Relaxed structures: CrFeBP

In CrFeBP, every P atom was replaced by As or Sb. Each began in the structure of CrFeBP, and the atoms and the lattice relaxed within its symmetry.

CrFeBP (Pmn21), spin-polarized, relaxed in PBE (VASP):
{"group": "Pmn2_1", "cell": {"a": 3.4, "b": 5.514, "c": 4.176}, "sites": [["B", "2a", 0, 0.6978, 0.8541], ["Cr", "2a", 0, 0.0686, 0.1305], ["Fe", "2a", 0, 0.5714, 0.3777], ["P", "2a", 0, 0.2253, 0.6376]]}

CrFeBAs (Pmn21), held on the lattice of CrFeBP, spin-polarized, relaxed in PBE (VASP):
{"group": "Pmn2_1", "cell": {"a": 3.4, "b": 5.515, "c": 4.176}, "sites": [["As", "2a", 0, 0.2156, 0.6568], ["B", "2a", 0, 0.6823, 0.8242], ["Cr", "2a", 0, 0.0836, 0.1508], ["Fe", "2a", 0, 0.5527, 0.3682]]}
